Relaxed structures: Ti3IrSi4

In Ti3IrSi4, every Ir atom was replaced by Co, Ni or Pt. Each began in the structure of Ti3IrSi4, and the atoms and the lattice relaxed within its symmetry.

Ti3CoSi4 (Pm), relaxed in PBE (CP2K):
{"group": "Pm", "cell": {"a": 4.925, "b": 3.679, "c": 6.221, "beta": 92.54}, "sites": [["Co", "1b", 0.3792, 0.5, 0.6712], ["Si", "1a", 0.1697, 0, 0.4816], ["Si", "1a", 0.3481, 0, 0.9258], ["Si", "1b", 0.6333, 0.5, 0.0389], ["Si", "1b", 0.8511, 0.5, 0.5548], ["Ti", "1a", 0.641, 0, 0.3224], ["Ti", "1a", 0.853, 0, 0.8253], ["Ti", "1b", 0.1246, 0.5, 0.1799]]}

Ti3NiSi4 (Pm), relaxed in PBE (CP2K):
{"group": "Pm", "cell": {"a": 4.957, "b": 3.794, "c": 6.173, "beta": 101.01}, "sites": [["Ni", "1b", 0.4569, 0.5, 0.6065], ["Si", "1a", 0.2114, 0, 0.5034], ["Si", "1a", 0.2802, 0, 0.9472], ["Si", "1b", 0.5878, 0.5, 0.0297], ["Si", "1b", 0.9208, 0.5, 0.5722], ["Ti", "1a", 0.6592, 0, 0.3239], ["Ti", "1a", 0.7718, 0, 0.8187], ["Ti", "1b", 0.1119, 0.5, 0.1984]]}
